Relaxed structures: MnCo5Ge3

In MnCo5Ge3, one Co atom in 20 (11-fold site) was replaced by Ni or Zn. All runs used one cell of 36 atoms, in which the atoms and the lattice relaxed.

MnCo5Ge3 (P63/mcm), spin-polarized, not the ground state, relaxed in r2SCAN:
{"group": "P6_3/mcm", "cell": {"a": 7.015, "c": 5.008}, "sites": [["Co", "4d", "1/3", "2/3", 0], ["Co", "6g", 0, 0.3143, 0.25], ["Ge", "6g", 0, 0.3542, 0.75], ["Mn", "2b", 0, 0, 0]]}

MnCo5Ge3 (P63/mcm), spin-polarized, not the ground state, relaxed in PBEsol:
{"group": "P6_3/mcm", "cell": {"a": 6.879, "c": 4.964}, "sites": [["Co", "4d", "1/3", "2/3", 0], ["Co", "6g", 0, 0.325, 0.25], ["Ge", "6g", 0, 0.344, 0.75], ["Mn", "2b", 0, 0, 0]]}

Ni substituting for Co (11-fold site) in MnCo5Ge3 (P63/mcm), 1 in 20, spin-polarized, not the ground state, relaxed in r2SCAN (doubtful: the cells may differ in a second way, such as a distortion that only some of them made, so their differences needn't come from the stated change):
{"group": "Amm2", "cell": {"a": 10.052, "b": 12.265, "c": 6.976}, "sites": [["Co", "2a", 0, 0, 0.3191], ["Co", "4c", 0.2273, 0, 0.6802], ["Co", "4d", 0, 0.1535, 0.8477], ["Co", "4e", 0.5, 0.1595, 0.8623], ["Co", "8f", 0.1257, 0.1685, 0.4917], ["Co", "8f", 0.2552, 0.1594, 0.1457], ["Co", "8f", 0.3743, 0.1585, 0.5062], ["Ge", "2a", 0, 0, 0.6446], ["Ge", "2b", 0.5, 0, 0.6595], ["Ge", "4c", 0.2488, 0, 0.345], ["Ge", "4d", 0, 0.1774, 0.182], ["Ge", "4e", 0.5, 0.1782, 0.1909], ["Ge", "8f", 0.2528, 0.1767, 0.8148], ["Mn", "4c", 0.125, 0, 0.008], ["Mn", "4c", 0.3739, 0, 0.9936], ["Ni", "2b", 0.5, 0, 0.3239]]}

Ni substituting for Co (11-fold site) in MnCo5Ge3 (P63/mcm), 1 in 20, spin-polarized, not the ground state, relaxed in PBEsol:
{"group": "Amm2", "cell": {"a": 9.949, "b": 11.912, "c": 6.877}, "sites": [["Co", "2a", 0, 0, 0.3258], ["Co", "4c", 0.2496, 0, 0.6745], ["Co", "4d", 0, 0.1629, 0.837], ["Co", "4e", 0.5, 0.163, 0.8385], ["Co", "8f", 0.1249, 0.1672, 0.4998], ["Co", "8f", 0.2509, 0.1625, 0.1622], ["Co", "8f", 0.3746, 0.1659, 0.5003], ["Ge", "2a", 0, 0, 0.6565], ["Ge", "2b", 0.5, 0, 0.6582], ["Ge", "4c", 0.2472, 0, 0.3435], ["Ge", "4d", 0, 0.1716, 0.1717], ["Ge", "4e", 0.5, 0.1721, 0.1723], ["Ge", "8f", 0.2498, 0.1719, 0.8277], ["Mn", "4c", 0.1241, 0, 0.9997], ["Mn", "4c", 0.3738, 0, 0.999], ["Ni", "2b", 0.5, 0, 0.3268]]}

Zn substituting for Co (11-fold site) in MnCo5Ge3 (P63/mcm), 1 in 20, spin-polarized, not the ground state, relaxed in r2SCAN (doubtful: the cells may differ in a second way, such as a distortion that only some of them made, so their differences needn't come from the stated change):
{"group": "Amm2", "cell": {"a": 10.141, "b": 12.228, "c": 6.99}, "sites": [["Co", "2a", 0, 0, 0.3116], ["Co", "4c", 0.2245, 0, 0.6796], ["Co", "4d", 0, 0.1531, 0.8331], ["Co", "4e", 0.5, 0.159, 0.8708], ["Co", "8f", 0.1256, 0.1726, 0.4841], ["Co", "8f", 0.2648, 0.1613, 0.1505], ["Co", "8f", 0.3747, 0.1551, 0.5109], ["Ge", "2a", 0, 0, 0.6346], ["Ge", "2b", 0.5, 0, 0.6763], ["Ge", "4c", 0.2374, 0, 0.3441], ["Ge", "4d", 0, 0.1767, 0.1706], ["Ge", "4e", 0.5, 0.186, 0.1921], ["Ge", "8f", 0.2505, 0.1744, 0.8186], ["Mn", "4c", 0.1251, 0, 0.0042], ["Mn", "4c", 0.3736, 0, 0.0015], ["Zn", "2b", 0.5, 0, 0.3293]]}

Zn substituting for Co (11-fold site) in MnCo5Ge3 (P63/mcm), 1 in 20, spin-polarized, not the ground state, relaxed in PBEsol:
{"group": "Amm2", "cell": {"a": 10.004, "b": 11.928, "c": 6.898}, "sites": [["Co", "2a", 0, 0, 0.3273], ["Co", "4c", 0.2488, 0, 0.6747], ["Co", "4d", 0, 0.1633, 0.8367], ["Co", "4e", 0.5, 0.1632, 0.8399], ["Co", "8f", 0.125, 0.169, 0.5009], ["Co", "8f", 0.2525, 0.1623, 0.1622], ["Co", "8f", 0.3744, 0.1612, 0.4971], ["Ge", "2a", 0, 0, 0.6574], ["Ge", "2b", 0.5, 0, 0.6707], ["Ge", "4c", 0.2364, 0, 0.3441], ["Ge", "4d", 0, 0.1712, 0.1714], ["Ge", "4e", 0.5, 0.1791, 0.1656], ["Ge", "8f", 0.2493, 0.172, 0.8278], ["Mn", "4c", 0.1229, 0, 0.9983], ["Mn", "4c", 0.3717, 0, 0.0017], ["Zn", "2b", 0.5, 0, 0.3277]]}
